Orthorhombic CdAlAsO from first principles

This crystal was derived from ZnAlNO (Pca21) by replacing N by As, then replacing Zn by Cd.

Our DFT code relaxed the cell in HSE06, with our DFT code's soft PAW datasets, plane waves to 420 eV, Gaussian smearing of 0.02 eV, and energies, forces and stresses corrected to twice the k-points along each axis by r2SCAN's change. That geometry also served for G0W0@r2SCAN (VASP).

Computing times, on virtual CPUs of a shared AMD EPYC server
Method | k-points | One run
HSE06 (our DFT code) | 3×3×3 | 66 s on 2 CPUs
r2SCAN (our DFT code) | 4×4×4 | 1.7 min on 1 CPU
r2SCAN+rVV10 (our DFT code) | 4×4×4 | 79 s on 1 CPU
PBEsol0 (our DFT code) | 3×3×3 | 90 s on 2 CPUs
G0W0@r2SCAN (VASP) | 2×2×2 | not given
One run is the wall time to compute the 16-atom cell from scratch, at fixed geometry with those k-points, plus any analysis of its bands, orbitals and charges, which differs between methods. Semilocal runs correct the energies, forces and stresses of HSE06 (our DFT code) and PBEsol0 (our DFT code) for a coarse k-mesh, and a single run's time leaves them out.

The G0W0@r2SCAN gap is rough, as its basis and k-mesh aren't fully converged. The HSE06 k-mesh is coarse, which can put its gap about 0.05 eV off.

Band gap (eV): HSE06 gives 1.10, G0W0@r2SCAN gives 1.19
Formation energy (eV/atom): HSE06 gives −1.027
Volume per atom (Å³): HSE06 gives 18.93

In HSE06 the gap is indirect. optPBE-vdW typically makes a semiconductor's gap 1.0 eV too narrow. OptPBE-vdW in the program VASP disagrees on the band gap, giving 0.34 eV. PBEsol in our DFT code disagrees on the band gap, giving 0.34 eV.

At 0 K, HSE06 finds no imaginary vibration at the zone centre.

The crystal is orthorhombic (Pca21). Its primitive cell in POSCAR format:
CdAlAsO
1.0
6.6102 0 0
0 7.2111 0
0 0 6.3536
As O Al Cd
4 4 4 4
Direct
0.0999 0.6347 0.3484
0.9001 0.3653 0.8484
0.4001 0.6347 0.8484
0.5999 0.3653 0.3484
0.0737 0.1325 0.4069
0.9263 0.8675 0.9069
0.4263 0.1325 0.9069
0.5737 0.8675 0.4069
0.0503 0.6568 0.9694
0.9497 0.3432 0.4694
0.4497 0.6568 0.4694
0.5503 0.3432 0.9694
0.1053 0.1158 0.0473
0.8947 0.8842 0.5473
0.3947 0.1158 0.5473
0.6053 0.8842 0.0473